Relaxed structures: ScCoZn

One point defect at a time was put into ScCoZn: Sc vacancy; Co-on-Zn antisite; H interstitial. The perfect cell has 27 atoms. Its lattice was held, and the atoms relaxed.

ScCoZn (P31m), relaxed in PBEsol:
{"group": "P31m", "cell": {"a": 6.568, "c": 3.557}, "sites": [["Co", "1a", 0, 0, 0.0005], ["Co", "2b", "1/3", "2/3", 0.4995], ["Sc", "3c", 0, 0.4077, 0], ["Zn", "3c", 0, 0.7493, 0.5002]]}

A neutral Sc vacancy in ScCoZn (P31m), 27-atom cell, spin-polarized, relaxed in PBEsol:
26
Lattice="-3.2841 5.6882 3.5573 -3.2841 -5.6882 3.5573 6.5681 0 3.5573" pbc="T T T"
Sc 2.699 0 3.383
Sc -1.089 -1.944 3.495
Sc -1.089 1.944 3.495
Zn -2.324 -4.34 4.811
Zn -2.324 4.34 4.811
Zn 5.224 0 4.911
Co -0.029 -3.632 5.114
Co -0.029 3.632 5.114
Co -2.9 -1.955 5.306
Co 3.447 -1.612 5.284
Co 3.447 1.612 5.284
Co -2.9 1.955 5.306
Zn 0.888 -1.278 5.429
Zn 0.888 1.278 5.429
Co -1.438 0 5.67
Zn -3.827 0 6.739
Sc 2.053 -3.433 6.809
Sc 2.053 3.433 6.809
Sc -1.157 -2.438 7.114
Sc -1.157 2.438 7.114
Sc 2.822 0 7.245
Co 0.183 0 7.466
Zn -1.966 0 8.487
Zn 1.196 -1.788 8.859
Zn 1.196 1.788 8.859
Co 0.024 0 9.958

A neutral Sc vacancy in ScCoZn (P31m), 27-atom cell, spin-polarized, relaxed in r2SCAN (doubtful):
26
Lattice="-3.3025 5.7202 3.5889 -3.3025 -5.7202 3.5889 6.6051 0 3.5889" pbc="T T T"
Sc -1.02 -1.893 3.548
Sc 2.622 0 3.468
Sc -1.02 1.893 3.548
Zn -2.362 -4.399 4.839
Zn -2.362 4.399 4.839
Zn 5.287 0 4.908
Co -0.068 -3.714 5.146
Co -0.068 3.714 5.146
Co -2.932 -1.99 5.337
Co 3.533 -1.651 5.341
Co 3.533 1.651 5.341
Co -2.932 1.99 5.337
Zn 0.91 -1.298 5.509
Zn 0.91 1.298 5.509
Co -1.438 0 5.723
Sc 2.075 -3.435 6.833
Zn -3.875 0 6.804
Sc 2.075 3.435 6.833
Sc -1.171 -2.429 7.221
Sc -1.171 2.429 7.221
Sc 2.8 0 7.291
Co 0.13 0 7.547
Zn -2.02 0 8.603
Zn 1.213 -1.818 8.935
Zn 1.213 1.818 8.935
Co 0.053 0 9.942

A neutral Co-on-Zn antisite in ScCoZn (P31m), 27-atom cell, spin-polarized, relaxed in PBEsol:
27
Lattice="-3.2841 5.6882 3.5573 -3.2841 -5.6882 3.5573 6.5681 0 3.5573" pbc="T T T"
Zn -1.68 0 1.899
Sc -1.312 -2.352 3.563
Co 0.069 0 3.582
Sc 2.739 0 3.598
Co 6.395 0 3.582
Sc -1.312 2.352 3.563
Zn -1.704 0 5.233
Zn -2.408 -4.281 5.327
Co 0.167 -3.962 5.31
Co -3.328 -1.885 5.305
Zn 0.819 -1.482 5.34
Zn 0.819 1.482 5.34
Co -3.328 1.885 5.305
Co 0.167 3.962 5.31
Zn -2.408 4.281 5.327
Co 3.282 -1.925 5.395
Co 3.282 1.925 5.395
Sc -1.342 -2.343 7.071
Sc -3.883 0 7.09
Co -0.165 0 7.064
Sc 2.58 0 7.094
Sc -1.342 2.343 7.071
Sc 1.934 -3.382 7.157
Sc 1.934 3.382 7.157
Zn 0.761 -1.382 8.896
Co -1.497 0 8.874
Zn 0.761 1.382 8.896

A neutral Co-on-Zn antisite in ScCoZn (P31m), 27-atom cell, spin-polarized, relaxed in r2SCAN (doubtful):
27
Lattice="-3.3025 5.7202 3.5889 -3.3025 -5.7202 3.5889 6.6051 0 3.5889" pbc="T T T"
Zn 0.829 -1.396 1.778
Zn 0.829 1.396 1.778
Zn -1.65 0 1.889
Sc -1.311 -2.347 3.599
Co 0.072 0 3.624
Co 6.449 0 3.57
Sc -1.311 2.347 3.599
Sc 2.695 0 3.687
Zn -1.682 0 5.319
Co 0.122 -4.009 5.356
Co -3.31 -1.906 5.367
Co 3.323 -1.914 5.427
Zn 0.818 -1.475 5.409
Zn 0.818 1.475 5.409
Co -3.31 1.906 5.367
Co 3.323 1.914 5.427
Co 0.122 4.009 5.356
Sc -1.335 -2.376 7.139
Sc -3.976 0 7.091
Sc -1.335 2.376 7.139
Sc 1.963 -3.391 7.206
Co -0.143 0 7.163
Sc 2.601 0 7.171
Sc 1.963 3.391 7.206
Co -1.503 0 8.947
Zn 0.772 -1.415 8.957
Zn 0.772 1.415 8.957

A neutral H interstitial in ScCoZn (P31m), 27-atom cell, relaxed in PBEsol:
{"group": "R3", "cell": {"a": 11.376, "c": 10.672}, "sites": [["Co", "3a", 0, 0, 0.1698], ["Co", "3a", 0, 0, 0.5086], ["Co", "3a", 0, 0, 0.8344], ["Co", "9b", 0.0001, 0.3322, 0.1708], ["Co", "9b", 0.0013, 0.6673, 0.0045], ["H", "3a", 0, 0, 0.6716], ["Sc", "9b", 0.1935, 0.4625, 0.338], ["Sc", "9b", 0.1962, 0.0611, 0.0039], ["Sc", "9b", 0.1962, 0.0622, 0.338], ["Zn", "9b", 0.0828, 0.5826, 0.5038], ["Zn", "9b", 0.0831, 0.834, 0.1706], ["Zn", "9b", 0.0834, 0.5825, 0.1723]]}

A neutral H interstitial in ScCoZn (P31m), 27-atom cell, relaxed in r2SCAN:
{"group": "R3", "cell": {"a": 11.44, "c": 10.767}, "sites": [["Co", "3a", 0, 0, 0.1666], ["Co", "3a", 0, 0, 0.5029], ["Co", "3a", 0, 0, 0.8434], ["Co", "9b", 0, 0.3319, 0.5042], ["Co", "9b", 0.0014, 0.6673, 0.3379], ["H", "3a", 0, 0, 0.0052], ["Sc", "9b", 0.1932, 0.4623, 0.6714], ["Sc", "9b", 0.1958, 0.0619, 0.6718], ["Sc", "9b", 0.1958, 0.0605, 0.337], ["Zn", "9b", 0.0819, 0.5829, 0.8373], ["Zn", "9b", 0.0825, 0.833, 0.504], ["Zn", "9b", 0.0827, 0.5828, 0.5057]]}
